Crystal record: MgCdZnO3 (R3m)

MgCdZnO3 was built from MgCdZnS3 (R3m; itself made from ZnS by substitution) by replacing S by O.

Method
Structure relaxed by HSE06 in our DFT code. Relaxed separately: r2SCAN (our DFT code) and the machine-learned potential SevenNet-l3i5+D3(BJ).

Computing times, on virtual CPUs of a shared Intel Xeon server
Method | k-points | One run
HSE06 (our DFT code) | 5×5×5 | 2.6 min on 1 CPU
r2SCAN (our DFT code) | 9×9×9 | 3.6 min on 1 CPU
r2SCAN+rVV10 (our DFT code) | 9×9×9 | 1.7 min on 1 CPU
HSEsol (our DFT code) | 5×5×5 | 2.8 min on 1 CPU
G0W0@r2SCAN (VASP) | 5×5×5 | not given
evGW0@PBEsol (VASP) | 4×4×4 | not given
SevenNet-l3i5+D3(BJ) | n/a | 1.6 s on 1 CPU
One run is the wall time to compute the 6-atom cell from scratch, at fixed geometry with those k-points, plus any analysis of its bands, orbitals and charges, which differs between methods. Semilocal runs correct the energies, forces and stresses of HSE06 (our DFT code) and HSEsol (our DFT code) for a coarse k-mesh, and a single run's time leaves them out.

The HSE06 k-mesh is coarse, which can put its gap about 0.05 eV off.

Structure
The crystal is trigonal (R3m). Its primitive cell in POSCAR format:
MgCdZnO3
1.0
-1.676 -2.9029 0
-1.676 2.9029 0
1.676 0.9676 -8.1909
Mg O Zn Cd
1 3 1 1
Direct
0.1208 0.5604 0.6813
0.8323 0.9162 0.7485
0.9617 0.4808 0.4425
0.3732 0.6866 0.0599
0.9919 0.9959 0.9878
0.5534 0.7767 0.3301

Mg has 4 O at 1.96 to 2.01 Å; Zn has 4 O at 1.96 to 2.02 Å; Cd has 4 O at 2.14 to 2.21 Å.

Properties
Property | Method and value
Band gap (eV) | HSE06 gives 2.07, r2SCAN gives 1.04
Formation energy (eV/atom) | HSE06 gives −1.719, r2SCAN gives −1.852, SevenNet-l3i5+D3(BJ) gives −1.687
Volume per atom (Å³) | HSE06 gives 13.28, r2SCAN gives 13.21, SevenNet-l3i5+D3(BJ) gives 13.49
Bulk modulus (GPa) | SevenNet-l3i5+D3(BJ) gives 116
Harmonic-mean electron mass (m_e) | r2SCAN gives 0.231

In HSE06 the gap is direct. The self-consistent evGW0@PBEsol in the program VASP gives a band gap of 1.87 eV.

Stability
At 0 K, HSE06 finds no imaginary vibration at the zone centre.